Relaxed structures: NaFeO2

In NaFeO2, every Fe atom was replaced by Ni or In. Each began in the structure of NaFeO2, and the atoms and the lattice relaxed within its symmetry.

NaNiO2 (C2/m), spin-polarized, not the ground state, relaxed in PBE (VASP):
{"group": "C2/m", "cell": {"a": 5.466, "b": 2.865, "c": 5.611, "beta": 111.19}, "sites": [["Na", "2a", 0, 0, 0], ["Ni", "2d", 0, 0.5, 0.5], ["O", "4i", 0.2116, 0, 0.6949]]}

NaInO2 (C2/m), held on the lattice of NaFeO2, relaxed in PBE (VASP):
{"group": "C2/m", "cell": {"a": 5.373, "b": 3.014, "c": 5.663, "beta": 108.71}, "sites": [["In", "2d", 0, 0.5, 0.5], ["Na", "2a", 0, 0, 0], ["O", "4i", 0.2453, 0, 0.7301]]}
